Relaxed structures: Sc2Co3Pt

One point defect at a time was put into Sc2Co3Pt: Sc vacancy; Sc-on-Co antisite; Co-on-Pt antisite. The perfect cell has 36 atoms. Its lattice was held, and the atoms relaxed.

Sc2Co3Pt (P63/mmc), spin-polarized, relaxed in PBEsol:
{"group": "P6_3/mmc", "cell": {"a": 4.819, "c": 8.349}, "sites": [["Co", "6h", 0.1727, 0.3455, 0.75], ["Pt", "2a", 0, 0, 0], ["Sc", "4f", "1/3", "2/3", 0.0723]]}

A neutral Sc vacancy in Sc2Co3Pt (P63/mmc), 36-atom cell, spin-polarized, relaxed in PBEsol:
{"group": "P31m", "cell": {"a": 8.347, "c": 8.349}, "sites": [["Co", "3c", 0, 0.1618, 0.2529], ["Co", "3c", 0, 0.5066, 0.7476], ["Co", "6d", 0.1644, 0.8244, 0.751], ["Co", "6d", 0.1716, 0.5084, 0.2495], ["Pt", "3c", 0, 0.3337, 0.5005], ["Pt", "3c", 0, 0.3456, 0.9996], ["Sc", "1a", 0, 0, 0.6178], ["Sc", "2b", "1/3", "2/3", 0.5717], ["Sc", "2b", "1/3", "2/3", 0.9329], ["Sc", "3c", 0, 0.6729, 0.4241], ["Sc", "3c", 0, 0.7022, 0.0562]]}

A neutral Sc-on-Co antisite in Sc2Co3Pt (P63/mmc), 36-atom cell, spin-polarized, relaxed in PBEsol:
{"group": "Amm2", "cell": {"a": 8.349, "b": 14.458, "c": 8.347}, "sites": [["Co", "2b", 0.5, 0, 0.5085], ["Co", "4d", 0, 0.0823, 0.913], ["Co", "4d", 0, 0.0873, 0.4264], ["Co", "4d", 0, 0.1671, 0.6622], ["Co", "4d", 0, 0.2473, 0.4207], ["Co", "4e", 0.5, 0.0808, 0.7461], ["Co", "4e", 0.5, 0.0872, 0.2468], ["Co", "4e", 0.5, 0.1676, 0.0059], ["Co", "4e", 0.5, 0.2475, 0.2462], ["Pt", "4c", 0.2556, 0, 0.3336], ["Pt", "8f", 0.251, 0.1658, 0.8346], ["Sc", "2a", 0, 0, 0.1597], ["Sc", "4c", 0.1787, 0, 0.6671], ["Sc", "4c", 0.3287, 0, 0.997], ["Sc", "8f", 0.1848, 0.174, 0.1666], ["Sc", "8f", 0.3237, 0.1656, 0.4992]]}

A neutral Co-on-Pt antisite in Sc2Co3Pt (P63/mmc), 36-atom cell, spin-polarized, relaxed in PBEsol:
{"group": "P-31m", "cell": {"a": 8.347, "c": 8.349}, "sites": [["Co", "1a", 0, 0, 0], ["Co", "6k", 0, 0.1688, 0.7584], ["Co", "12l", 0.1605, 0.4926, 0.7504], ["Pt", "1b", 0, 0, 0.5], ["Pt", "2c", "1/3", "2/3", 0], ["Pt", "2d", "1/3", "2/3", 0.5], ["Sc", "6k", 0, 0.3309, 0.0696], ["Sc", "6k", 0, 0.3332, 0.4263]]}
